Tetragonal Pt4BP from first principles

Pt4BP was modelled from Ni4BP (P4/mmm) by replacing Ni by Pt.

How was it computed?
Our DFT code relaxed the cell in r2SCAN, with our DFT code's soft PAW datasets, plane waves to 500 eV, Gaussian smearing of 0.1 eV. A copy was also relaxed with PBEsol (our DFT code).

Computing times, on virtual CPUs of a shared AMD EPYC server
Method | k-points | One run
r2SCAN (our DFT code) | 10×10×7 | 43 s on 1 CPU
PBEsol (our DFT code) | 10×10×7 | 39 s on 1 CPU
mBEEF (VASP) | 10×10×7 | not given
SCAN (GPAW) | 10×10×7 | not given
HSE06 (our DFT code) | 8×8×6 | 35 s on 4 CPUs
HSEsol (our DFT code) | 8×8×6 | 36 s on 4 CPUs
One run is the wall time to compute the 6-atom cell from scratch, at fixed geometry with those k-points, plus any analysis of its bands, orbitals and charges, which differs between methods.

A machine-learned potential finds that this structure, once disturbed, distorts and gains at least 29 meV per atom. The formation energy's elemental references include orthorhombic P. The plasma energy is the unscreened one, from the bands' slopes on the Fermi surface, which was sampled on a fine grid of its own, and not on the k-mesh. It is not the plasmon's energy, which is shifted by transitions between bands. Among metals that have been measured, Drude fits to optical data mostly come within 10% of such values for simple and noble metals. They are up to about 40% lower for transition metals and their compounds, and lower still for strongly correlated ones. The mean over directions is a root mean square. Spin-orbit coupling can matter with Pt: in tests on metals with 5d elements, it lowered the plasma energy by 5% typically and 17% at most. The product ρλ of resistivity and mean free path follows from the Fermi surface alone, which was sampled on a fine grid of its own, and not on the k-mesh. It assumes one mean free path λ for all electrons, and gives neither ρ nor λ by itself. The smaller it is, the less resistivity a thin film's or wire's surfaces add. As a guide to real films it is rough: among metals that have been measured, fits to resistivity against thickness match it for some, and are larger for most, at times tenfold. The mean over directions is a harmonic one, and can be far from the value in any one direction: here the values in the basal plane and along c differ by a factor of up to 2.4. Spin-orbit coupling can matter with Pt: in tests on W and Pt, it raised ρλ by 10 to 25%.

What does the calculation predict?
Property | r2SCAN | PBEsol
Formation energy (eV/atom) | −0.255 | −0.262
Volume per atom (Å³) | 14.21 | 14.02
Drude plasma energy (mean over directions), in eV | 6.13 | 5.71
Resistivity times mean free path, ρλ (mean over directions), in 10⁻¹⁶ Ω m² | 11.71 | 12.09

It has no band gap in r2SCAN. It has none in HSE06 or HSEsol either.

What is known of its stability?
At 0 K, PBEsol finds it unstable against strain.

Where are the atoms?
The crystal is tetragonal (P4/mmm). Its primitive cell in POSCAR format:
Pt4BP
1.0
3.8374 0 0
0 3.8374 0
0 0 5.7906
B P Pt
1 1 4
Direct
0 0 0
0.5 0.5 0.5
0 0.5 0.2366
0 0.5 0.7634
0.5 0 0.2366
0.5 0 0.7634